Crystal record: Sr2Pd3In (R-3m)

Sr2Pd3In was modelled from Ca2Pd3Ga (R-3m) by replacing Ga by In, then replacing Ca by Sr.

Method
We optimised the atoms and lattice with plane-wave r2SCAN in our DFT code, keeping the symmetry. For comparison we relaxed it with the hybrid HSE06 (our DFT code), PBEsol (our DFT code) and the machine-learned potential MACE-MPA-0.

Computing times, on virtual CPUs of a shared Intel Xeon server
Method | k-points | One run
r2SCAN (our DFT code) | 9×9×9 | 2.6 min on 1 CPU
r2SCAN (VASP) | 9×9×9 | not given
PBEsol (our DFT code) | 9×9×9 | 71 s on 1 CPU
r2SCAN+D3(BJ)-ATM (our DFT code) | 9×9×9 | 71 s on 1 CPU
MS-B86bl (VASP) | 9×9×9 | not given
HSE06 (our DFT code) | 7×7×7 | 65 s on 6 CPUs
HSEsol (our DFT code) | 7×7×7 | 70 s on 6 CPUs
MACE-MPA-0 | n/a | under 1 s on 1 CPU
One run is the wall time to compute the 6-atom cell from scratch, at fixed geometry with those k-points, plus any analysis of its bands, orbitals and charges, which differs between methods.

HSE06 tends to make a metal's bands too wide and its moments too large, so a GGA is often nearer to measurement. The density of states is a broadened average over interpolated bands, and can be 20% or more from the value at the Fermi level itself.

Properties
Formation energy (eV/atom): r2SCAN gives −0.684, HSE06 gives −0.765, PBEsol gives −0.642, MACE-MPA-0 gives −0.652
Volume per atom (Å³): r2SCAN gives 21.94, HSE06 gives 22.24, PBEsol gives 21.21, MACE-MPA-0 gives 22.54
Bulk modulus (GPa): HSE06 gives 68, PBEsol gives 80, MACE-MPA-0 gives 58
Density of states at E_F (states/eV per atom): r2SCAN gives 0.41, HSE06 gives 0.37, PBEsol gives 0.42
Shear modulus (GPa): HSE06 gives 27, PBEsol gives 31, MACE-MPA-0 gives 24
Debye temperature from elasticity (K): HSE06 gives 225, PBEsol gives 240, MACE-MPA-0 gives 213
Highest phonon at Γ (cm⁻¹): r2SCAN gives 198, HSE06 gives 195, PBEsol gives 210, MACE-MPA-0 gives 186

It has no band gap in r2SCAN. It has none in HSE06 or HSEsol either.

Stability
At 0 K, r2SCAN finds no imaginary vibration at the zone centre.

Structure
data_Sr2Pd3In
_symmetry_space_group_name_H-M 'R-3m'
_symmetry_Int_Tables_number 166
_cell_length_a 5.891
_cell_length_b 5.891
_cell_length_c 13.139
_cell_angle_alpha 90
_cell_angle_beta 90
_cell_angle_gamma 120
loop_
_atom_site_label
_atom_site_fract_x
_atom_site_fract_y
_atom_site_fract_z
Sr1 0 0 0.3729
In1 0 0 0
Pd1 0 0.5 0.5